Relaxed structures: VCrAs2

Films of VCrAs2 were cut with (010) or (110) faces. Each has the bulk's composition, and bare surfaces. Indices refer to the conventional cell of the ordered crystal (Pmc21). The in-plane lattice was held at the bulk's, and all atoms relaxed.

VCrAs2 (Pmc21), relaxed in PBEsol:
{"group": "Pmc2_1", "cell": {"a": 3.245, "b": 6.151, "c": 5.667}, "sites": [["As", "2a", 0, 0.1862, 0.1902], ["As", "2b", 0.5, 0.3276, 0.8066], ["Cr", "2a", 0, 0.4346, 0.5092], ["V", "2b", 0.5, 0.0632, 0.494]]}

The (010) surface of VCrAs2 (Pmc21), 12.3 Å film, relaxed in PBEsol:
16
Lattice="5.6668 0 0 0 3.2451 0 0 0 24.5243" pbc="T T F"
V 2.727 1.623 6.988
As 0.964 0 7.142
As 4.712 1.623 8.122
Cr 2.854 0 8.705
Cr 0.073 0 9.596
As 1.75 1.623 10.259
As 3.94 0 11.12
V 5.646 1.623 11.892
V 2.813 1.623 12.632
As 1.107 0 13.404
As 4.583 1.623 14.265
Cr 2.906 0 14.929
Cr 0.02 0 15.82
As 1.879 1.623 16.402
As 3.798 0 17.382
V 5.561 1.623 17.536

The (110) surface of VCrAs2 (Pmc21), 14.4 Å film, spin-polarized, relaxed in PBEsol:
40
Lattice="5.6668 0 0 0 6.9544 0 0 0 26.3612" pbc="T T F"
As 1.738 2.575 6.445
As 1.069 5.9 6.437
V 0.099 1.112 7.367
Cr 2.777 4.595 7.428
V 2.707 0.306 7.746
Cr 0.12 3.793 7.774
As 3.881 2.444 8.193
As 4.644 5.887 8.242
As 1.044 0.47 9.483
As 1.755 4.017 9.468
V 5.597 2.598 10.068
Cr 2.902 6.094 10.066
V 2.815 1.907 10.486
Cr 0.04 5.388 10.507
As 4.55 0.459 11.249
As 3.922 4.014 11.205
As 1.746 5.569 12.236
As 1.077 2.017 12.267
Cr 2.882 0.672 13.016
V 5.636 4.134 13.01
Cr 0.049 6.899 13.345
V 2.803 3.437 13.352
As 4.579 2.003 14.125
As 3.91 5.554 14.094
As 1.716 0.158 15.112
As 1.089 3.557 15.156
Cr 2.874 2.183 15.855
V 5.648 5.664 15.875
Cr 0.069 1.477 16.295
V 2.763 4.973 16.294
As 3.877 0.147 16.878
As 4.588 3.555 16.894
As 1.811 1.685 18.119
As 1.048 5.128 18.168
V 5.54 0.311 18.615
Cr 2.953 3.779 18.587
Cr 5.611 2.976 18.933
V 2.933 6.46 18.994
As 3.903 1.671 19.924
As 4.572 4.997 19.916
